Computed properties of Cu2ScAlO4 (P-3m1)

Cu2ScAlO4 was derived from Cu2GaAlO4 (P-3m1; itself made from CuGaO2 by substitution) by replacing Ga by Sc.

Method
The geometry is from PBE (VASP, 520 eV cutoff) under symmetry constraints. Single-point runs followed with the hybrid HSE06 (our DFT code). Values from PBE+U (our DFT code; an effective U of 7 eV on Cu d (orthogonalised atomic orbitals)) follow a separate relaxation.

Computing times, on virtual CPUs of a shared Intel Xeon (Granite Rapids) server
Method | k-points | One run
PBE (VASP) | 10×10×2 | not given
PBE+U (our DFT code) | 10×10×2 | 42 s on 1 CPU
r2SCAN+rVV10 (our DFT code) | 10×10×2 | 25 s on 1 CPU
HSE06 (our DFT code) | 5×5×1 | 24 s on 1 CPU
One run is the wall time to compute the 8-atom cell from scratch, at fixed geometry with those k-points, plus any analysis of its bands, orbitals and charges, which differs between methods.

Properties
Property | Method and value
Band gap (eV) | PBE gives 1.77, HSE06 gives 3.28, PBE+U gives 2.55
Formation energy (eV/atom) | PBE gives −2.162
Volume per atom (Å³) | PBE gives 11.69, PBE+U gives 11.79
Mean static permittivity | PBE gives 11.7
Bulk modulus (GPa) | PBE gives 146
Harmonic-mean electron mass (m_e) | PBE gives 0.591, PBE+U gives 0.502

In PBE the gap is indirect; the valence edge is mainly Cu d.

Stability
At 0 K, PBE finds no imaginary vibration at the zone centre.

Structure
The crystal is trigonal (P-3m1). Its primitive cell in JSON:
{"lattice_angstrom": [[3.0653, 0.0, 0.0], [-1.5326, 2.6546, 0.0], [0.0, 0.0, 11.497]], "species": ["O", "O", "O", "O", "Al", "Cu", "Cu", "Sc"], "fractional": [[0.3333, 0.6667, 0.4043], [0.6667, 0.3333, 0.92], [0.3333, 0.6667, 0.08], [0.6667, 0.3333, 0.5957], [0.0, 0.0, 0.0], [0.6667, 0.3333, 0.7568], [0.3333, 0.6667, 0.2432], [0.0, 0.0, 0.5]]}

Sc has 6 O at 2.08 Å; Al has 6 O at 1.99 Å.